Hexagonal Al2PCl from first principles

This crystal was modelled from Ga2PCl (P-6m2; itself made from GaSe by substitution) by replacing Ga by Al.

How was it computed?
We optimised the atoms and lattice with plane-wave rev-vdW-DF2 in Quantum ESPRESSO, keeping the symmetry. We then ran the hybrid HSE03 (VASP) and GLLB-SC (GPAW) on the result.

Computing times, on virtual CPUs of a shared server
Method | k-points | One run
rev-vdW-DF2 (Quantum ESPRESSO) | 7×7×1 | 2.5 min on 4 CPUs
GLLB-SC (GPAW) | 7×7×1 | not given
HSE03 (VASP) | 4×4×1 | not given
One run is the wall time to compute the 8-atom cell from scratch, at fixed geometry with those k-points, plus any analysis of its bands, orbitals and charges, which differs between methods.

A machine-learned potential finds that this structure, once disturbed, distorts and gains at least 306 meV per atom. The HSE03 k-mesh misses a band edge, which was reached by a step of 0.28 eV along the rev-vdW-DF2 bands. The formation energy's elemental references include orthorhombic P.

What does the calculation predict?
Property | Method and value
Band gap (eV) | rev-vdW-DF2 gives 0.79, HSE03 gives 1.21, GLLB-SC gives 1.74
Formation energy (eV/atom) | rev-vdW-DF2 gives −0.280
Volume per atom (Å³) | rev-vdW-DF2 gives 29.90

In rev-vdW-DF2 the gap is indirect; the valence edge is mainly P p.

Where are the atoms?
data_Al2PCl
_symmetry_space_group_name_H-M 'P-6m2'
_symmetry_Int_Tables_number 187
_cell_length_a 3.884
_cell_length_b 3.884
_cell_length_c 18.312
_cell_angle_alpha 90
_cell_angle_beta 90
_cell_angle_gamma 120
loop_
_atom_site_label
_atom_site_fract_x
_atom_site_fract_y
_atom_site_fract_z
P1 0.3333 0.6667 0.3716
Cl1 0.6667 0.3333 0.1921
Al1 0 0 0.1103
Al2 0.6667 0.3333 0.386